Computed properties of HfVAsP (Imm2)

HfVAsP was derived from TaVAsP (Imm2; itself made from TaP by substitution) by replacing Ta by Hf.

How was it computed?
GPAW relaxed the cell in PBE, with GPAW's PBE PAW data sets, plane waves to 500 eV, Gaussian smearing of 0.1 eV. That geometry also served for r2SCAN (VASP). A copy was also relaxed with the machine-learned potential PET-OMat-S.

Computing times, on virtual CPUs of a shared server
Method | k-points | One run
PBE (GPAW) | 11×11×11 | 3.2 min on 8 CPUs
r2SCAN (VASP) | 11×11×11 | not given
PET-OMat-S | n/a | under 1 s on 1 CPU
One run is the wall time to compute the 4-atom cell from scratch, at fixed geometry with those k-points, plus any analysis of its bands, orbitals and charges, which differs between methods.

The density of states is a broadened average over interpolated bands, and can be 20% or more from the value at the Fermi level itself. The formation energy's elemental references include orthorhombic P. The Fermi velocity is from interpolated bands, which at times puts it 10 to 20% too low. Bulk HfVAsP was computed with parallel spins. At its relaxed geometry under PBE, one antiparallel start ends within 15 meV per magnetic atom, so the true order is left open.

Where are the atoms?
The crystal is orthorhombic (Imm2). Its primitive cell in JSON:
{"lattice_angstrom": [[0.0, -3.2986, 0.0], [-3.4455, 0.0, 0.0], [1.7227, -1.6493, -5.9426]], "species": ["P", "V", "As", "Hf"], "fractional": [[0.1744, 0.8256, 0.6512], [0.7443, 0.2557, 0.5115], [0.4027, 0.0973, 0.1945], [0.0106, 0.4894, 0.9788]]}

What is known of its stability?
At 0 K, PET-OMat-S finds no imaginary vibration in a supercell of 16 atoms.

What does the calculation predict?
Property | PBE | PET-OMat-S | r2SCAN
Formation energy (eV/atom) | −0.749 | −0.724 | n/a
Spin moment per atom (μB) | 0.17 | n/a | 0.24
Volume per atom (Å³) | 16.89 | 16.72 | n/a
Bulk modulus (GPa) | n/a | 135 | n/a
Density of states at E_F (states/eV per atom) | 0.63 | n/a | 0.33
Mean Fermi velocity (10⁵ m/s) | 2.0 | n/a | 2.4

It has no band gap in PBE, and the states at the Fermi level are mainly V d.